Relaxed structures: Co2Cu3Al4

In Co2Cu3Al4, every Cu atom was replaced by Ni, Rh, Ag or Ir. Each began in the structure of Co2Cu3Al4, and the atoms and the lattice relaxed within its symmetry.

Co2Ir3Al4 (Pmmm), held on the lattice of Co2Cu3Al4, spin-polarized, relaxed in PBEsol (VASP):
{"group": "Pmmm", "cell": {"a": 3.988, "b": 4.061, "c": 8.124}, "sites": [["Al", "1d", 0.5, 0, 0.5], ["Al", "1g", 0, 0.5, 0.5], ["Al", "2r", 0, 0.5, 0.1657], ["Co", "2s", 0.5, 0, 0.1527], ["Ir", "1a", 0, 0, 0], ["Ir", "2q", 0, 0, 0.3312]]}
